Relaxed structures: Ti3V3C2N4

In Ti3V3C2N4, every V atom was replaced by Ru or Ta. Each began in the structure of Ti3V3C2N4, and the atoms and the lattice relaxed within its symmetry.

Ti3V3C2N4 (P3m1), relaxed in optPBE-vdW (VASP):
{"group": "P3m1", "cell": {"a": 2.981, "c": 14.622}, "sites": [["C", "1a", 0, 0, 0.7551], ["C", "1b", "1/3", "2/3", 0.4104], ["N", "1a", 0, 0, 0.2462], ["N", "1b", "1/3", "2/3", 0.9198], ["N", "1c", "2/3", "1/3", 0.0854], ["N", "1c", "2/3", "1/3", 0.583], ["Ti", "1a", 0, 0, 0.0034], ["Ti", "1a", 0, 0, 0.4949], ["Ti", "1b", "1/3", "2/3", 0.6711], ["V", "1b", "1/3", "2/3", 0.1646], ["V", "1c", "2/3", "1/3", 0.333], ["V", "1c", "2/3", "1/3", 0.833]]}

Ti3V3C2N4 (P3m1), relaxed in r2SCAN+SOC (our DFT code):
{"group": "P3m1", "cell": {"a": 2.961, "c": 14.527}, "sites": [["C", "1a", 0, 0, 0.7552], ["C", "1b", "1/3", "2/3", 0.4102], ["N", "1a", 0, 0, 0.2461], ["N", "1b", "1/3", "2/3", 0.92], ["N", "1c", "2/3", "1/3", 0.0853], ["N", "1c", "2/3", "1/3", 0.583], ["Ti", "1a", 0, 0, 0.0036], ["Ti", "1a", 0, 0, 0.4947], ["Ti", "1b", "1/3", "2/3", 0.6713], ["V", "1b", "1/3", "2/3", 0.1645], ["V", "1c", "2/3", "1/3", 0.333], ["V", "1c", "2/3", "1/3", 0.8329]]}

Ti3Ru3C2N4 (P3m1), unstable to distortion according to a learned potential, relaxed in PBEsol (our DFT code):
{"group": "P3m1", "cell": {"a": 3.07, "c": 14.432}, "sites": [["C", "1a", 0, 0, 0.7578], ["C", "1b", "1/3", "2/3", 0.4116], ["N", "1a", 0, 0, 0.2267], ["N", "1b", "1/3", "2/3", 0.9312], ["N", "1c", "2/3", "1/3", 0.08], ["N", "1c", "2/3", "1/3", 0.5844], ["Ru", "1b", "1/3", "2/3", 0.1686], ["Ru", "1c", "2/3", "1/3", 0.3518], ["Ru", "1c", "2/3", "1/3", 0.8178], ["Ti", "1a", 0, 0, 0.4991], ["Ti", "1a", 0, 0, 0.9993], ["Ti", "1b", "1/3", "2/3", 0.6716]]}

Ti3Ru3C2N4 (P3m1), unstable to distortion according to a learned potential, relaxed in optPBE-vdW (VASP):
{"group": "P3m1", "cell": {"a": 3.11, "c": 14.76}, "sites": [["C", "1a", 0, 0, 0.7566], ["C", "1b", "1/3", "2/3", 0.4136], ["N", "1a", 0, 0, 0.2257], ["N", "1b", "1/3", "2/3", 0.9317], ["N", "1c", "2/3", "1/3", 0.0788], ["N", "1c", "2/3", "1/3", 0.5847], ["Ru", "1b", "1/3", "2/3", 0.17], ["Ru", "1c", "2/3", "1/3", 0.3543], ["Ru", "1c", "2/3", "1/3", 0.8157], ["Ti", "1a", 0, 0, 0.5001], ["Ti", "1a", 0, 0, 0.9976], ["Ti", "1b", "1/3", "2/3", 0.6715]]}

Ti3Ru3C2N4 (P3m1), unstable to distortion according to a learned potential, relaxed in r2SCAN+SOC (our DFT code):
{"group": "P3m1", "cell": {"a": 3.086, "c": 14.632}, "sites": [["C", "1a", 0, 0, 0.7568], ["C", "1b", "1/3", "2/3", 0.4127], ["N", "1a", 0, 0, 0.2266], ["N", "1b", "1/3", "2/3", 0.9316], ["N", "1c", "2/3", "1/3", 0.0792], ["N", "1c", "2/3", "1/3", 0.5842], ["Ru", "1b", "1/3", "2/3", 0.1712], ["Ru", "1c", "2/3", "1/3", 0.3533], ["Ru", "1c", "2/3", "1/3", 0.8157], ["Ti", "1a", 0, 0, 0.4992], ["Ti", "1a", 0, 0, 0.9979], ["Ti", "1b", "1/3", "2/3", 0.6716]]}

Ti3Ru3C2N4 (P3m1), unstable to distortion according to a learned potential, relaxed in HSE06 (our DFT code):
{"group": "P3m1", "cell": {"a": 3.072, "c": 14.491}, "sites": [["C", "1a", 0, 0, 0.7567], ["C", "1b", "1/3", "2/3", 0.4133], ["N", "1a", 0, 0, 0.225], ["N", "1b", "1/3", "2/3", 0.932], ["N", "1c", "2/3", "1/3", 0.0799], ["N", "1c", "2/3", "1/3", 0.5835], ["Ru", "1b", "1/3", "2/3", 0.1737], ["Ru", "1c", "2/3", "1/3", 0.3518], ["Ru", "1c", "2/3", "1/3", 0.8158], ["Ti", "1a", 0, 0, 0.499], ["Ti", "1a", 0, 0, 0.9964], ["Ti", "1b", "1/3", "2/3", 0.6728]]}

Ti3Ta3C2N4 (P3m1), relaxed in PBEsol (our DFT code):
{"group": "P3m1", "cell": {"a": 3.051, "c": 15.03}, "sites": [["C", "1a", 0, 0, 0.7466], ["C", "1b", "1/3", "2/3", 0.4228], ["N", "1a", 0, 0, 0.2482], ["N", "1b", "1/3", "2/3", 0.9193], ["N", "1c", "2/3", "1/3", 0.0769], ["N", "1c", "2/3", "1/3", 0.5848], ["Ta", "1b", "1/3", "2/3", 0.1605], ["Ta", "1c", "2/3", "1/3", 0.34], ["Ta", "1c", "2/3", "1/3", 0.8301], ["Ti", "1a", 0, 0, 0.0013], ["Ti", "1a", 0, 0, 0.502], ["Ti", "1b", "1/3", "2/3", 0.6674]]}

Ti3Ta3C2N4 (P3m1), relaxed in optPBE-vdW (VASP):
{"group": "P3m1", "cell": {"a": 3.091, "c": 15.239}, "sites": [["C", "1a", 0, 0, 0.7468], ["C", "1b", "1/3", "2/3", 0.4227], ["N", "1a", 0, 0, 0.2481], ["N", "1b", "1/3", "2/3", 0.919], ["N", "1c", "2/3", "1/3", 0.0769], ["N", "1c", "2/3", "1/3", 0.5849], ["Ta", "1b", "1/3", "2/3", 0.1602], ["Ta", "1c", "2/3", "1/3", 0.3408], ["Ta", "1c", "2/3", "1/3", 0.8296], ["Ti", "1a", 0, 0, 0.0016], ["Ti", "1a", 0, 0, 0.5018], ["Ti", "1b", "1/3", "2/3", 0.6678]]}

Ti3Ta3C2N4 (P3m1), relaxed in r2SCAN+SOC (our DFT code):
{"group": "P3m1", "cell": {"a": 3.068, "c": 15.134}, "sites": [["C", "1a", 0, 0, 0.7471], ["C", "1b", "1/3", "2/3", 0.4223], ["N", "1a", 0, 0, 0.2478], ["N", "1b", "1/3", "2/3", 0.9191], ["N", "1c", "2/3", "1/3", 0.077], ["N", "1c", "2/3", "1/3", 0.5848], ["Ta", "1b", "1/3", "2/3", 0.16], ["Ta", "1c", "2/3", "1/3", 0.3406], ["Ta", "1c", "2/3", "1/3", 0.8297], ["Ti", "1a", 0, 0, 0.0022], ["Ti", "1a", 0, 0, 0.5014], ["Ti", "1b", "1/3", "2/3", 0.6681]]}

Ti3Ta3C2N4 (P3m1), relaxed in HSE06 (our DFT code):
{"group": "P3m1", "cell": {"a": 3.055, "c": 15.06}, "sites": [["C", "1a", 0, 0, 0.7464], ["C", "1b", "1/3", "2/3", 0.423], ["N", "1a", 0, 0, 0.2483], ["N", "1b", "1/3", "2/3", 0.9193], ["N", "1c", "2/3", "1/3", 0.0761], ["N", "1c", "2/3", "1/3", 0.5848], ["Ta", "1b", "1/3", "2/3", 0.1597], ["Ta", "1c", "2/3", "1/3", 0.3401], ["Ta", "1c", "2/3", "1/3", 0.8299], ["Ti", "1a", 0, 0, 0.003], ["Ti", "1a", 0, 0, 0.5011], ["Ti", "1b", "1/3", "2/3", 0.6683]]}

Ti3Ta3C2N4 (P3m1), held on the lattice of Ti3V3C2N4, relaxed in r2SCAN (our DFT code):
{"group": "P3m1", "cell": {"a": 2.961, "c": 14.526}, "sites": [["C", "1a", 0, 0, 0.7451], ["C", "1b", "1/3", "2/3", 0.4246], ["N", "1a", 0, 0, 0.249], ["N", "1b", "1/3", "2/3", 0.9198], ["N", "1c", "2/3", "1/3", 0.0752], ["N", "1c", "2/3", "1/3", 0.5851], ["Ta", "1b", "1/3", "2/3", 0.1605], ["Ta", "1c", "2/3", "1/3", 0.3403], ["Ta", "1c", "2/3", "1/3", 0.8301], ["Ti", "1a", 0, 0, 0.0005], ["Ti", "1a", 0, 0, 0.5029], ["Ti", "1b", "1/3", "2/3", 0.6668]]}

Ti3Ta3C2N4 (P3m1), held on the lattice of Ti3V3C2N4, relaxed in PBEsol (our DFT code):
{"group": "P3m1", "cell": {"a": 2.941, "c": 14.421}, "sites": [["C", "1a", 0, 0, 0.7446], ["C", "1b", "1/3", "2/3", 0.4252], ["N", "1a", 0, 0, 0.2493], ["N", "1b", "1/3", "2/3", 0.9199], ["N", "1c", "2/3", "1/3", 0.075], ["N", "1c", "2/3", "1/3", 0.5851], ["Ta", "1b", "1/3", "2/3", 0.1609], ["Ta", "1c", "2/3", "1/3", 0.34], ["Ta", "1c", "2/3", "1/3", 0.8304], ["Ti", "1a", 0, 0, 0.5037], ["Ti", "1a", 0, 0, 0.9998], ["Ti", "1b", "1/3", "2/3", 0.666]]}

Ti3Ta3C2N4 (P3m1), held on the lattice of Ti3V3C2N4, relaxed in optPBE-vdW (VASP):
{"group": "P3m1", "cell": {"a": 2.981, "c": 14.623}, "sites": [["C", "1a", 0, 0, 0.7447], ["C", "1b", "1/3", "2/3", 0.4251], ["N", "1a", 0, 0, 0.2492], ["N", "1b", "1/3", "2/3", 0.9197], ["N", "1c", "2/3", "1/3", 0.0751], ["N", "1c", "2/3", "1/3", 0.5851], ["Ta", "1b", "1/3", "2/3", 0.1607], ["Ta", "1c", "2/3", "1/3", 0.3406], ["Ta", "1c", "2/3", "1/3", 0.83], ["Ti", "1a", 0, 0, 0.5034], ["Ti", "1a", 0, 0, 0], ["Ti", "1b", "1/3", "2/3", 0.6664]]}

Ti3Ta3C2N4 (P3m1), held on the lattice of Ti3V3C2N4, relaxed in r2SCAN+SOC (our DFT code):
{"group": "P3m1", "cell": {"a": 2.961, "c": 14.527}, "sites": [["C", "1a", 0, 0, 0.7452], ["C", "1b", "1/3", "2/3", 0.4246], ["N", "1a", 0, 0, 0.249], ["N", "1b", "1/3", "2/3", 0.9198], ["N", "1c", "2/3", "1/3", 0.0753], ["N", "1c", "2/3", "1/3", 0.5851], ["Ta", "1b", "1/3", "2/3", 0.1605], ["Ta", "1c", "2/3", "1/3", 0.3403], ["Ta", "1c", "2/3", "1/3", 0.8301], ["Ti", "1a", 0, 0, 0.0005], ["Ti", "1a", 0, 0, 0.5029], ["Ti", "1b", "1/3", "2/3", 0.6668]]}

Ti3Ta3C2N4 (P3m1), held on the lattice of Ti3V3C2N4, relaxed in HSE06 (our DFT code):
{"group": "P3m1", "cell": {"a": 2.942, "c": 14.403}, "sites": [["C", "1a", 0, 0, 0.7445], ["C", "1b", "1/3", "2/3", 0.4252], ["N", "1a", 0, 0, 0.2492], ["N", "1b", "1/3", "2/3", 0.9202], ["N", "1c", "2/3", "1/3", 0.0745], ["N", "1c", "2/3", "1/3", 0.5851], ["Ta", "1b", "1/3", "2/3", 0.1603], ["Ta", "1c", "2/3", "1/3", 0.3399], ["Ta", "1c", "2/3", "1/3", 0.8303], ["Ti", "1a", 0, 0, 0.0011], ["Ti", "1a", 0, 0, 0.5028], ["Ti", "1b", "1/3", "2/3", 0.6669]]}
